Relaxed structures: Ba2ZnWO6

A uniaxial stress strained Ba2ZnWO6 along [110]. Positive strain is tensile. The atoms and the rest of the lattice relaxed, so that the only stress is the imposed one.

Ba2ZnWO6 (Fm-3m), -2.4% uniaxial strain along [110], relaxed in PBEsol (VASP):
{"group": "Immm", "cell": {"a": 5.583, "b": 5.728, "c": 8.201}, "sites": [["Ba", "4j", 0, 0.5, 0.2487], ["O", "4i", 0, 0, 0.2358], ["O", "8n", 0.2423, 0.2389, 0], ["W", "2a", 0, 0, 0], ["Zn", "2c", 0, 0, 0.5]]}

Ba2ZnWO6 (Fm-3m), -2.4% uniaxial strain along [110], relaxed in WC (SIESTA):
{"group": "Immm", "cell": {"a": 5.594, "b": 5.741, "c": 8.216}, "sites": [["Ba", "4j", 0, 0.5, 0.2486], ["O", "4i", 0, 0, 0.2357], ["O", "8n", 0.2422, 0.2388, 0], ["W", "2a", 0, 0, 0], ["Zn", "2c", 0, 0, 0.5]]}

Ba2ZnWO6 (Fm-3m), -1.2% uniaxial strain along [110], relaxed in PBEsol (VASP):
{"group": "Immm", "cell": {"a": 5.651, "b": 5.723, "c": 8.145}, "sites": [["Ba", "4j", 0, 0.5, 0.2494], ["O", "4i", 0, 0, 0.2372], ["O", "8n", 0.2405, 0.2388, 0], ["W", "2a", 0, 0, 0], ["Zn", "2c", 0, 0, 0.5]]}

Ba2ZnWO6 (Fm-3m), +1.2% uniaxial strain along [110], relaxed in PBEsol (VASP):
{"group": "Immm", "cell": {"a": 5.719, "b": 5.789, "c": 8.034}, "sites": [["Ba", "4j", 0, 0.5, 0.2495], ["O", "4i", 0, 0, 0.2401], ["O", "8n", 0.2384, 0.2367, 0], ["W", "2a", 0, 0, 0], ["Zn", "2c", 0, 0, 0.5]]}

Ba2ZnWO6 (Fm-3m), +1.2% uniaxial strain along [110], relaxed in WC (SIESTA):
{"group": "Immm", "cell": {"a": 5.731, "b": 5.801, "c": 8.058}, "sites": [["Ba", "4j", 0, 0.5, 0.2495], ["O", "4i", 0, 0, 0.2398], ["O", "8n", 0.2383, 0.2366, 0], ["W", "2a", 0, 0, 0], ["Zn", "2c", 0, 0, 0.5]]}

Ba2ZnWO6 (Fm-3m), +2.4% uniaxial strain along [110], relaxed in PBEsol (VASP):
{"group": "Immm", "cell": {"a": 5.72, "b": 5.857, "c": 7.981}, "sites": [["Ba", "4j", 0, 0.5, 0.249], ["O", "4i", 0, 0, 0.2416], ["O", "8n", 0.2382, 0.2347, 0], ["W", "2a", 0, 0, 0], ["Zn", "2c", 0, 0, 0.5]]}

Ba2ZnWO6 (Fm-3m), +2.4% uniaxial strain along [110], relaxed in WC (SIESTA):
{"group": "Immm", "cell": {"a": 5.733, "b": 5.869, "c": 8.003}, "sites": [["Ba", "4j", 0, 0.5, 0.249], ["O", "4i", 0, 0, 0.2414], ["O", "8n", 0.238, 0.2346, 0], ["W", "2a", 0, 0, 0], ["Zn", "2c", 0, 0, 0.5]]}

Ba2ZnWO6 (Fm-3m), +2.4% uniaxial strain along [110], other dimensions held, relaxed in PBEsol (VASP):
{"group": "Immm", "cell": {"a": 5.72, "b": 5.857, "c": 8.089}, "sites": [["Ba", "4j", 0, 0.5, 0.2491], ["O", "4i", 0, 0, 0.2393], ["O", "8n", 0.2384, 0.235, 0], ["W", "2a", 0, 0, 0], ["Zn", "2c", 0, 0, 0.5]]}

Ba2ZnWO6 (Fm-3m), +2.4% uniaxial strain along [110], other dimensions held, relaxed in WC (SIESTA):
{"group": "Immm", "cell": {"a": 5.732, "b": 5.869, "c": 8.106}, "sites": [["Ba", "4j", 0, 0.5, 0.2491], ["O", "4i", 0, 0, 0.2392], ["O", "8n", 0.2383, 0.2349, 0], ["W", "2a", 0, 0, 0], ["Zn", "2c", 0, 0, 0.5]]}
